Relaxed structures: Hf2VAuC

One point defect at a time was put into Hf2VAuC: V vacancy; Au-on-V antisite. The perfect cell has 30 atoms. Its lattice was held, and the atoms relaxed.

Hf2VAuC (P4/mmm), spin-polarized, relaxed in r2SCAN (VASP):
{"group": "P4/mmm", "cell": {"a": 4.459, "c": 4.007}, "sites": [["Au", "1c", 0.5, 0.5, 0], ["C", "1b", 0, 0, 0.5], ["Hf", "2e", 0, 0.5, 0.5], ["V", "1a", 0, 0, 0]]}

Hf2VAuC (P4/mmm), spin-polarized, relaxed in PBEsol (VASP):
{"group": "P4/mmm", "cell": {"a": 4.432, "c": 3.967}, "sites": [["Au", "1c", 0.5, 0.5, 0], ["C", "1b", 0, 0, 0.5], ["Hf", "2e", 0, 0.5, 0.5], ["V", "1a", 0, 0, 0]]}

A neutral V vacancy in Hf2VAuC (P4/mmm), 30-atom cell, spin-polarized, relaxed in r2SCAN (VASP):
{"group": "I4/mmm", "cell": {"a": 6.306, "c": 24.041}, "sites": [["Au", "4c", 0, 0.5, 0], ["Au", "8g", 0, 0.5, 0.1666], ["C", "4e", 0, 0, 0.0818], ["C", "4e", 0, 0, 0.2511], ["C", "4e", 0, 0, 0.4172], ["Hf", "8f", 0.25, 0.25, 0.25], ["Hf", "16m", 0.2473, 0.2473, 0.0812], ["V", "2b", 0, 0, 0.5], ["V", "4e", 0, 0, 0.1677], ["V", "4e", 0, 0, 0.3345]]}

A neutral V vacancy in Hf2VAuC (P4/mmm), 30-atom cell, spin-polarized, relaxed in PBEsol (VASP):
{"group": "I4/mmm", "cell": {"a": 6.268, "c": 23.799}, "sites": [["Au", "4c", 0, 0.5, 0], ["Au", "8g", 0, 0.5, 0.1665], ["C", "4e", 0, 0, 0.0819], ["C", "4e", 0, 0, 0.2503], ["C", "4e", 0, 0, 0.4173], ["Hf", "8f", 0.25, 0.25, 0.25], ["Hf", "16m", 0.2481, 0.2481, 0.0814], ["V", "2b", 0, 0, 0.5], ["V", "4e", 0, 0, 0.1673], ["V", "4e", 0, 0, 0.334]]}

A neutral Au-on-V antisite in Hf2VAuC (P4/mmm), 30-atom cell, spin-polarized, relaxed in r2SCAN (VASP):
{"group": "I4/mmm", "cell": {"a": 6.306, "c": 24.041}, "sites": [["Au", "2a", 0, 0, 0], ["Au", "4c", 0, 0.5, 0], ["Au", "8g", 0, 0.5, 0.1671], ["C", "4e", 0, 0, 0.0863], ["C", "4e", 0, 0, 0.2509], ["C", "4e", 0, 0, 0.4173], ["Hf", "8f", 0.25, 0.25, 0.25], ["Hf", "16m", 0.2481, 0.2481, 0.4158], ["V", "2b", 0, 0, 0.5], ["V", "4e", 0, 0, 0.1686], ["V", "4e", 0, 0, 0.3336]]}

A neutral Au-on-V antisite in Hf2VAuC (P4/mmm), 30-atom cell, spin-polarized, relaxed in PBEsol (VASP) (doubtful):
{"group": "I4/mmm", "cell": {"a": 6.268, "c": 23.799}, "sites": [["Au", "2a", 0, 0, 0], ["Au", "4c", 0, 0.5, 0], ["Au", "8g", 0, 0.5, 0.167], ["C", "4e", 0, 0, 0.0866], ["C", "4e", 0, 0, 0.2503], ["C", "4e", 0, 0, 0.417], ["Hf", "8f", 0.25, 0.25, 0.25], ["Hf", "16m", 0.2477, 0.2477, 0.416], ["V", "2b", 0, 0, 0.5], ["V", "4e", 0, 0, 0.1683], ["V", "4e", 0, 0, 0.3331]]}
